Relaxed structures: La3SbO7

One point defect at a time was put into La3SbO7: La vacancy (7-fold site); O interstitial; H interstitial. The perfect cell has 44 atoms. Its lattice was held, and the atoms relaxed.

La3SbO7 (Cmcm), relaxed in HSE06:
{"group": "Cmcm", "cell": {"a": 11.118, "b": 7.632, "c": 7.757}, "sites": [["La", "4a", 0, 0, 0], ["La", "8g", 0.2278, 0.2939, 0.25], ["O", "4c", 0, 0.4274, 0.25], ["O", "8g", 0.1309, 0.0217, 0.25], ["O", "16h", 0.1242, 0.3168, 0.5324], ["Sb", "4b", 0, 0.5, 0]]}

La3SbO7 (Cmcm), relaxed in PBEsol:
{"group": "Cmcm", "cell": {"a": 11.099, "b": 7.57, "c": 7.734}, "sites": [["La", "4a", 0, 0, 0], ["La", "8g", 0.2276, 0.2959, 0.25], ["O", "4c", 0, 0.4198, 0.25], ["O", "8g", 0.1301, 0.0233, 0.25], ["O", "16h", 0.1254, 0.3144, 0.5351], ["Sb", "4b", 0, 0.5, 0]]}

La3SbO7 (Cmcm), relaxed in r2SCAN:
{"group": "Cmcm", "cell": {"a": 11.18, "b": 7.619, "c": 7.765}, "sites": [["La", "4a", 0, 0, 0], ["La", "8g", 0.2275, 0.2969, 0.25], ["O", "4c", 0, 0.4242, 0.25], ["O", "8g", 0.1305, 0.0236, 0.25], ["O", "16h", 0.1243, 0.3167, 0.5346], ["Sb", "4b", 0, 0.5, 0]]}

A neutral La vacancy (7-fold site) in La3SbO7 (Cmcm), 44-atom cell, spin-polarized, relaxed in HSE06:
43
Lattice="0 -7.6322 0 -5.5592 -3.8161 -7.7573 5.5592 3.8161 -7.7573" pbc="T T T"
O 0.03 -4.312 -13.575
O 1.383 0.136 -13.575
O 1.439 -2.409 -11.846
O -1.242 -2.347 -11.724
Sb 0.035 -3.814 -11.602
La -0.014 -0.224 -11.581
O 1.401 -5.198 -11.355
O -1.408 -5.138 -11.378
O -1.483 -7.835 -9.687
La -2.99 -6.075 -9.743
O -4.118 -3.995 -9.726
O 4.076 -4.019 -9.706
La -2.469 -2.32 -9.667
O 1.441 -0.179 -9.667
La 3.09 1.496 -9.727
O 0.102 -3.295 -9.624
La 2.569 -2.258 -9.65
O 1.297 -5.267 -8.078
O -4.158 -9.015 -8.038
O -1.357 -5.14 -8.037
O 4.151 -1.322 -8.015
Sb -5.524 -7.63 -7.791
Sb -0.023 -3.731 -7.677
La -0.012 -0.018 -7.691
O 4.317 1.469 -7.669
O -4.12 -6.225 -7.547
O 1.405 -2.432 -7.465
O -1.378 -2.336 -7.48
La -3.117 -9.205 -5.818
O -1.547 -7.457 -5.818
La -2.554 -5.39 -5.818
O -0.149 -4.352 -5.818
O 4.075 -3.63 -5.818
La 2.993 -1.406 -5.818
O 1.307 0.047 -5.818
O 1.405 -2.432 -4.171
O -1.378 -2.336 -4.156
Sb -0.023 -3.731 -3.958
La -0.012 -0.018 -3.945
O 1.297 -5.267 -3.558
O -1.357 -5.14 -3.598
O 0.102 -3.295 -2.012
La -0.014 -0.224 -0.055

A neutral La vacancy (7-fold site) in La3SbO7 (Cmcm), 44-atom cell, spin-polarized, relaxed in PBEsol:
43
Lattice="0 -7.57 0 -5.5493 -3.785 -7.734 5.5493 3.785 -7.734" pbc="T T T"
O -0.041 -4.367 -13.534
O 1.461 -2.444 -11.878
O -1.203 -2.248 -11.728
Sb 0.015 -3.802 -11.596
La -0.049 -0.035 -11.612
O 1.369 -5.233 -11.355
O -1.445 -5.122 -11.311
La -3.041 -6.034 -9.675
O 4.103 -3.944 -9.712
O 0.038 -3.208 -9.652
La -2.501 -2.252 -9.677
La 2.508 -2.249 -9.66
O 1.446 -0.179 -9.701
La 3.048 1.533 -9.658
O -1.447 -7.729 -9.623
O -4.104 -3.964 -9.634
O 1.309 -5.22 -8.16
O -4.18 -9.018 -7.98
O -1.381 -5.219 -8.01
O 4.104 -1.337 -8.024
Sb -5.535 -7.587 -7.739
La 0.049 -7.441 -7.74
Sb 0.015 -3.798 -7.696
La 5.5 3.75 -7.723
O 4.346 1.537 -7.607
O -4.089 -6.229 -7.457
O -1.433 -2.443 -7.461
O 1.345 -2.347 -7.483
La -3.01 -9.125 -5.8
O -1.41 -7.396 -5.8
La -2.525 -5.323 -5.8
O -0.123 -4.413 -5.801
O -4.129 -3.636 -5.8
O 4.099 -3.467 -5.8
La 2.954 -1.596 -5.8
O 1.466 0.049 -5.8
O -1.433 -2.443 -4.14
O 1.345 -2.347 -4.118
La 0.049 -7.441 -3.861
Sb 0.015 -3.798 -3.905
O -1.381 -5.219 -3.591
O 1.309 -5.22 -3.441
O 0.038 -3.208 -1.949

A neutral La vacancy (7-fold site) in La3SbO7 (Cmcm), 44-atom cell, spin-polarized, relaxed in r2SCAN:
43
Lattice="0 -7.6188 0 -5.5901 -3.8094 -7.7654 5.5901 3.8094 -7.7654" pbc="T T T"
O -0.012 -4.344 -13.59
O 1.484 -2.468 -11.904
O -1.21 -2.291 -11.753
Sb 0.024 -3.81 -11.631
La -0.047 -0.091 -11.645
O 1.363 -5.246 -11.38
O -1.446 -5.109 -11.352
O -1.483 -7.809 -9.671
La -3.037 -6.072 -9.726
O -4.152 -3.988 -9.701
O 4.107 -4 -9.742
O 0.088 -3.278 -9.655
La -2.49 -2.314 -9.713
La 2.553 -2.263 -9.687
O 1.438 -0.178 -9.713
La 3.1 1.496 -9.701
O 1.29 -5.257 -8.11
O -1.35 -5.182 -8.057
O 4.144 -1.3 -8.062
O -4.228 -9.055 -8.034
Sb -5.566 -7.619 -7.783
La 5.543 3.718 -7.769
Sb -0.015 -3.753 -7.7
La 0.003 -0.013 -7.747
O 4.38 1.519 -7.66
O -4.106 -6.278 -7.509
O -1.409 -2.377 -7.498
O 1.37 -2.393 -7.493
La -3.106 -9.166 -5.824
O -1.452 -7.453 -5.824
La -2.558 -5.382 -5.824
O -0.14 -4.361 -5.824
O -4.156 -3.664 -5.824
O 4.084 -3.485 -5.824
La 3.015 -1.539 -5.824
O 1.452 0.047 -5.824
O -1.409 -2.377 -4.15
O 1.37 -2.393 -4.155
Sb -0.015 -3.753 -3.948
La 0.003 -0.013 -3.901
O -1.35 -5.182 -3.591
O 1.29 -5.257 -3.538
O 0.088 -3.278 -1.993

A neutral O interstitial in La3SbO7 (Cmcm), 44-atom cell, relaxed in HSE06:
45
Lattice="0 -7.6322 0 -5.5592 -3.8161 -7.7573 5.5592 3.8161 -7.7573" pbc="T T T"
O 0 -4.367 -13.555
O -1.354 -2.41 -11.861
O 1.386 -2.426 -11.854
Sb 0.004 -3.819 -11.614
La 0.027 0.015 -11.627
O -1.383 -5.198 -11.393
O 1.385 -5.209 -11.333
O -1.448 -7.755 -9.814
La -2.996 -6.048 -9.702
O -4.07 -3.986 -9.675
O 4.121 -3.983 -9.696
La 2.54 -2.257 -9.689
La -2.55 -2.188 -9.704
O 1.497 -0.17 -9.687
La 3.129 1.525 -9.718
O -0.028 -3.32 -9.646
O -4.269 -9.124 -7.984
O -1.2 -5.455 -7.992
O 1.543 -5.295 -8.024
O 4.12 -1.338 -8.007
La -5.522 -11.42 -7.752
La 0.066 -7.546 -7.767
Sb 0.124 -4.01 -7.781
Sb -5.541 -7.643 -7.748
O -1.483 -1.687 -7.584
O -4.088 -6.321 -7.483
O 1.302 -2.484 -7.494
O 4.267 1.438 -7.511
O -1.677 -3.083 -7.444
La -3.062 -9.151 -5.765
La -2.508 -5.364 -5.81
La 2.627 -5.428 -5.785
O 0.101 -4.462 -5.822
O 4.121 -3.65 -5.834
O -4.11 -3.642 -5.783
La 3.022 -1.605 -5.806
O 1.493 0.155 -5.824
O -1.467 -7.408 -5.666
O -1.337 -2.448 -4.175
O 1.435 -2.475 -4.139
La 0.015 -7.577 -3.874
Sb 0.041 -3.838 -3.89
O 1.387 -5.267 -3.619
O -1.366 -5.196 -3.604
O 0.06 -3.281 -1.943

A neutral O interstitial in La3SbO7 (Cmcm), 44-atom cell, relaxed in PBEsol:
45
Lattice="0 -7.57 0 -5.5493 -3.785 -7.734 5.5493 3.785 -7.734" pbc="T T T"
O -0.005 -4.386 -13.514
O -1.356 -2.364 -11.844
O 1.402 -2.39 -11.842
Sb 0.006 -3.786 -11.578
La 0.028 0.008 -11.593
O -1.392 -5.17 -11.339
O 1.398 -5.181 -11.274
O -1.43 -7.703 -9.776
La -2.987 -6.012 -9.669
O -4.07 -3.966 -9.65
O 4.126 -3.967 -9.667
La 2.54 -2.257 -9.662
La -2.543 -2.183 -9.675
O 1.488 -0.184 -9.66
La 3.12 1.494 -9.692
O -0.027 -3.229 -9.617
O -4.245 -9.062 -7.978
O -1.217 -5.428 -7.987
O 1.553 -5.266 -8.016
O 4.1 -1.342 -8.006
Sb 0.122 -3.977 -7.761
Sb -5.531 -7.579 -7.726
La 0.071 -7.5 -7.743
La -5.509 -3.775 -7.728
O -1.493 -1.667 -7.553
O 4.243 1.444 -7.471
O -4.077 -6.238 -7.44
O -1.712 -3.077 -7.414
O 1.303 -2.435 -7.449
La 2.614 -5.367 -5.767
La -2.498 -5.308 -5.791
O 0.096 -4.473 -5.802
O -4.109 -3.602 -5.761
O 4.124 -3.612 -5.819
La 3.025 -1.578 -5.793
O 1.489 0.163 -5.804
La -3.059 -9.065 -5.746
O -1.449 -7.342 -5.659
O -1.342 -2.396 -4.182
O 1.441 -2.425 -4.143
La 0.021 -7.545 -3.864
Sb 0.04 -3.802 -3.878
O -1.385 -5.156 -3.57
O 1.397 -5.234 -3.592
O 0.066 -3.195 -1.937

A neutral O interstitial in La3SbO7 (Cmcm), 44-atom cell, relaxed in r2SCAN:
45
Lattice="0 -7.6188 0 -5.5901 -3.8094 -7.7654 5.5901 3.8094 -7.7654" pbc="T T T"
O -0.006 -4.383 -13.57
O -1.359 -2.402 -11.891
O 1.398 -2.425 -11.884
Sb 0.003 -3.813 -11.626
La 0.029 0.011 -11.64
O -1.393 -5.189 -11.388
O 1.392 -5.202 -11.325
O -1.445 -7.757 -9.822
La -3.009 -6.059 -9.707
O -4.094 -3.997 -9.687
O 4.152 -3.994 -9.707
O -0.032 -3.286 -9.656
La 2.556 -2.279 -9.701
La -2.563 -2.203 -9.717
O 1.502 -0.188 -9.699
La 3.145 1.497 -9.729
O -4.289 -9.103 -8.008
O -1.205 -5.451 -8.015
O 1.557 -5.273 -8.047
O 4.141 -1.333 -8.036
Sb -5.572 -7.629 -7.757
La 0.073 -7.546 -7.775
Sb 0.12 -3.999 -7.79
La -5.549 -3.798 -7.76
O -1.501 -1.683 -7.584
O -4.115 -6.302 -7.473
O 1.298 -2.464 -7.486
O 4.288 1.438 -7.504
O -1.705 -3.101 -7.443
La -3.085 -9.113 -5.77
La 2.634 -5.395 -5.79
La -2.515 -5.336 -5.814
O 0.097 -4.47 -5.827
O -4.135 -3.623 -5.785
O 4.15 -3.631 -5.844
La 3.048 -1.582 -5.815
O 1.503 0.167 -5.829
O -1.464 -7.385 -5.677
O 1.441 -2.459 -4.157
O -1.336 -2.425 -4.194
La 0.02 -7.598 -3.881
Sb 0.041 -3.827 -3.893
O 1.396 -5.25 -3.608
O -1.384 -5.17 -3.589
O 0.064 -3.246 -1.944

A neutral H interstitial in La3SbO7 (Cmcm), 44-atom cell, spin-polarized, relaxed in HSE06:
45
Lattice="0 -7.6322 0 -5.5592 -3.8161 -7.7573 5.5592 3.8161 -7.7573" pbc="T T T"
O -0.085 -4.354 -13.604
O 1.379 -2.473 -11.977
O -1.415 -2.384 -11.902
La -0.014 -7.639 -11.662
Sb -0.062 -3.803 -11.663
O -1.444 -5.186 -11.404
O 1.294 -5.239 -11.372
O -1.472 -7.814 -9.762
O -0.01 -3.23 -9.766
La 3.049 1.514 -9.773
La -3.053 -6.082 -9.726
O -4.082 -3.979 -9.675
O 4.092 -4.019 -9.745
La 2.534 -2.257 -9.738
La -2.557 -2.221 -9.691
O 1.439 -0.193 -9.741
O 1.42 -5.411 -8.068
O 4.151 -1.355 -8.067
O -4.193 -8.981 -8.031
O -1.406 -5.454 -8.024
La -0.034 -7.5 -7.803
Sb 0.106 -3.986 -7.846
Sb 5.525 0.023 -7.798
La 5.545 3.759 -7.774
O 4.172 1.438 -7.555
O -4.219 -6.215 -7.508
O 1.549 -2.605 -7.53
O -1.389 -2.06 -7.344
H -0.927 -2.188 -6.5
O -4.092 -3.589 -5.862
La 2.999 -1.606 -5.87
La -3.202 -9.043 -5.768
La 2.547 -5.41 -5.822
La -2.527 -5.346 -5.824
O 0.042 -4.48 -5.79
O 4.119 -3.673 -5.831
O 1.445 0.147 -5.847
O -1.484 -7.422 -5.732
O -1.381 -2.447 -4.259
O 1.372 -2.438 -4.172
La 0 -7.618 -3.904
Sb 0.007 -3.837 -3.904
O -1.397 -5.193 -3.603
O 1.397 -5.231 -3.585
O -0.013 -3.229 -1.981

A neutral H interstitial in La3SbO7 (Cmcm), 44-atom cell, spin-polarized, relaxed in PBEsol:
45
Lattice="0 -7.57 0 -5.5493 -3.785 -7.734 5.5493 3.785 -7.734" pbc="T T T"
O -0.09 -4.372 -13.565
O 1.395 -2.438 -11.969
O -1.432 -2.342 -11.892
La -0.02 -7.577 -11.629
Sb -0.065 -3.766 -11.628
O -1.446 -5.171 -11.35
O 1.311 -5.205 -11.313
O -1.459 -7.767 -9.705
La -3.042 -6.043 -9.693
O -4.094 -3.956 -9.659
O 4.089 -3.995 -9.718
O -0.035 -3.124 -9.738
La -2.555 -2.221 -9.667
La 2.528 -2.249 -9.719
O 1.428 -0.2 -9.726
La 3.038 1.491 -9.744
O 4.151 -1.376 -8.068
O -4.156 -8.925 -8.021
O -1.426 -5.379 -8.014
O 1.441 -5.401 -8.049
La -0.016 -7.466 -7.774
Sb 0.103 -3.935 -7.826
La 5.53 3.746 -7.757
O -4.195 -6.144 -7.47
O 1.547 -2.509 -7.503
O 4.152 1.439 -7.517
O -1.36 -2.175 -7.263
H -0.955 -2.234 -6.357
La 2.999 -1.572 -5.854
O -1.469 -7.364 -5.76
La -2.524 -5.284 -5.82
La 2.535 -5.348 -5.815
O 0.032 -4.465 -5.785
O 4.114 -3.628 -5.822
O -4.102 -3.546 -5.836
O 1.43 0.159 -5.822
La -3.198 -8.957 -5.746
O -1.376 -2.383 -4.287
O 1.387 -2.389 -4.176
Sb 0.011 -3.8 -3.896
La 0 -0.003 -3.899
O -1.415 -5.153 -3.584
O 1.408 -5.203 -3.564
O -0.01 -3.146 -1.98
Sb -0.029 -3.761 -0.043
